Trigonal Zr2Ni8AgGa from first principles

The starting structure is that of ZrNi4Zn (F-43m), with Zn replaced by equal parts of Ag and Ga in one ordered arrangement.

Method
PBE: plane-wave DFT (VASP), gave the structure
SevenNet-l3i5: machine-learned potential, relaxed for itself

Computing times, on virtual CPUs of a shared server
Method | k-points | One run
PBE (VASP) | 8×8×8 | 2.6 min on 6 CPUs
TPSS (VASP) | 8×8×8 | 8.2 min on 16 CPUs
SevenNet-l3i5 | n/a | 1.4 s on 1 CPU
One run is the wall time to compute the 12-atom cell from scratch, at fixed geometry with those k-points, plus any analysis of its bands, orbitals and charges, which differs between methods.

The density of states is a broadened average over interpolated bands, and can be 20% or more from the value at the Fermi level itself. The properties listed below are for a state with no moment on Ni.

Structure
The crystal is trigonal (R3m). Its primitive cell in POSCAR format:
Zr2Ni8AgGa
1.0
2.4145 -4.182 0
2.4145 4.182 0
-2.4145 1.394 7.8634
Ni Ga Zr Ag
8 1 2 1
Direct
0.6241 0.3121 0.9362
0.6273 0.0637 0.691
0.6273 0.5636 0.691
0.1274 0.0637 0.691
0.6246 0.8123 0.4368
0.6211 0.5629 0.184
0.6211 0.0583 0.184
0.1257 0.5629 0.184
0.2496 0.6248 0.8744
0.0018 0.0009 0.0028
0.9986 0.4993 0.4979
0.2512 0.1256 0.3768

Stability
At 0 K, SevenNet-l3i5 finds no imaginary vibration in a supercell of 48 atoms.

Properties
Method | Formation energy (eV/atom) | Volume per atom (Å³) | Bulk modulus (GPa) | Density of states within 0.4 eV of E_F (states/eV per atom)
PBE | −0.399 | 13.23 | n/a | 0.77
SevenNet-l3i5 | −0.418 | 13.21 | 194 | n/a

It has no band gap in PBE, and the states at the Fermi level are mainly Ni d.